Relaxed structures: CoNi2Cu3

Superlattices of CoNi2Cu3 and CoPt2Cu3 were built with (0001) interfaces. Each has n planes of Ni and then n of Pt, and n was varied. Each stands free: its atoms and lattice relaxed, so the two kinds of layer share one in-plane lattice. The two pure crystals are given unstrained, in the same structure.

CoNiPtCu3 (P3m1), 2 + 2 superlattice, spin-polarized, relaxed in PBEsol (VASP):
{"group": "P3m1", "cell": {"a": 2.583, "c": 24.7}, "sites": [["Co", "1a", 0, 0, 0.5098], ["Co", "1a", 0, 0, 0.9903], ["Cu", "1a", 0, 0, 0.2516], ["Cu", "1a", 0, 0, 0.7509], ["Cu", "1b", "1/3", "2/3", 0.0718], ["Cu", "1b", "1/3", "2/3", 0.3326], ["Cu", "1b", "1/3", "2/3", 0.5909], ["Cu", "1b", "1/3", "2/3", 0.8327], ["Ni", "1c", "2/3", "1/3", 0.671], ["Ni", "1c", "2/3", "1/3", 0.9138], ["Pt", "1c", "2/3", "1/3", 0.1618], ["Pt", "1c", "2/3", "1/3", 0.4228]]}
